Relaxed structures: Cr2AlB2

Films of Cr2AlB2 with (100) faces were cut to different thicknesses. Each has the bulk's composition, and bare surfaces. Indices refer to the conventional cell of the ordered crystal (Cmmm). The in-plane lattice was held at the bulk's, and all atoms relaxed.

The (100) surface of Cr2AlB2 (Cmmm), 4.4 Å film, spin-polarized, relaxed in PBEsol (GPAW):
15
Lattice="10.9889 0 0 0 2.9055 0 0 0 15.9023" pbc="T T F"
B 3.195 0 6.492
B 7.794 0 6.492
Al 5.494 0 6.552
Cr 1.688 1.453 6.561
Cr 9.301 1.453 6.561
Al 0 0 7.951
B 2.281 0 7.951
B 8.708 0 7.951
Cr 3.92 1.453 7.951
Cr 7.068 1.453 7.951
Cr 1.688 1.453 9.341
Cr 9.301 1.453 9.341
B 3.195 0 9.41
Al 5.494 0 9.351
B 7.794 0 9.41

The (100) surface of Cr2AlB2 (Cmmm), 5.8 Å film, spin-polarized, relaxed in PBEsol (GPAW):
20
Lattice="10.9889 0 0 0 2.9055 0 0 0 17.3534" pbc="T T F"
B 3.186 0 6.495
B 7.803 0 6.495
Cr 1.682 1.453 6.514
Cr 9.307 1.453 6.514
Al 5.494 0 6.658
Al 0 0 7.874
Cr 3.883 1.453 7.932
Cr 7.106 1.453 7.932
B 2.263 0 7.957
B 8.726 0 7.957
B 3.231 0 9.396
B 7.758 0 9.396
Cr 1.612 1.453 9.421
Cr 9.377 1.453 9.421
Al 5.494 0 9.48
Al 0 0 10.695
Cr 3.812 1.453 10.84
Cr 7.177 1.453 10.84
B 2.308 0 10.859
B 8.68 0 10.859

The (100) surface of Cr2AlB2 (Cmmm), 7.3 Å film, spin-polarized, relaxed in PBEsol (GPAW):
25
Lattice="10.9889 0 0 0 2.9055 0 0 0 18.8045" pbc="T T F"
B 3.157 0 6.486
B 7.832 0 6.486
Cr 1.654 1.453 6.523
Cr 9.335 1.453 6.523
Al 5.494 0 6.633
Al 0 0 7.948
Cr 3.884 1.453 7.911
Cr 7.105 1.453 7.911
B 2.268 0 7.961
B 8.721 0 7.961
B 3.246 0 9.402
Al 5.494 0 9.402
B 7.743 0 9.402
Cr 1.633 1.453 9.402
Cr 9.356 1.453 9.402
B 2.268 0 10.844
B 8.721 0 10.844
Al 0 0 10.857
Cr 3.884 1.453 10.894
Cr 7.105 1.453 10.894
Al 5.494 0 12.172
B 3.157 0 12.319
B 7.832 0 12.319
Cr 1.654 1.453 12.282
Cr 9.335 1.453 12.282

The (100) surface of Cr2AlB2 (Cmmm), 8.7 Å film, spin-polarized, relaxed in PBEsol (GPAW):
30
Lattice="10.9889 0 0 0 2.9055 0 0 0 20.2556" pbc="T T F"
B 3.158 0 6.487
B 7.831 0 6.487
Cr 1.658 1.453 6.526
Cr 9.331 1.453 6.526
Al 5.494 0 6.649
Al 0 0 7.933
Cr 3.88 1.453 7.912
Cr 7.108 1.453 7.912
B 2.265 0 7.961
B 8.724 0 7.961
B 3.24 0 9.401
Al 5.494 0 9.44
B 7.749 0 9.401
Cr 1.627 1.453 9.4
Cr 9.362 1.453 9.4
Al 0 0 10.815
B 2.255 0 10.855
B 8.734 0 10.855
Cr 3.868 1.453 10.856
Cr 7.121 1.453 10.856
B 3.23 0 12.295
Al 5.494 0 12.323
B 7.759 0 12.295
Cr 1.614 1.453 12.343
Cr 9.375 1.453 12.343
Al 0 0 13.607
Cr 3.836 1.453 13.729
Cr 7.153 1.453 13.729
B 2.337 0 13.769
B 8.652 0 13.769
